Relaxed structures: In3AlNP3

In In3AlNP3, a fraction x of the Al atoms was replaced by B. Every composition used one cell of 16 atoms with 2 of these sites, and the atoms and the lattice relaxed.

In3BNP3 (Amm2), relaxed in PBE:
{"group": "Amm2", "cell": {"a": 3.742, "b": 7.651, "c": 10.978}, "sites": [["B", "2a", 0, 0, 0.4945], ["In", "2a", 0, 0, 0.0179], ["In", "4e", 0.5, 0.2307, 0.2394], ["N", "2b", 0.5, 0, 0.1243], ["P", "2b", 0.5, 0, 0.5962], ["P", "4d", 0, 0.2158, 0.3942]]}
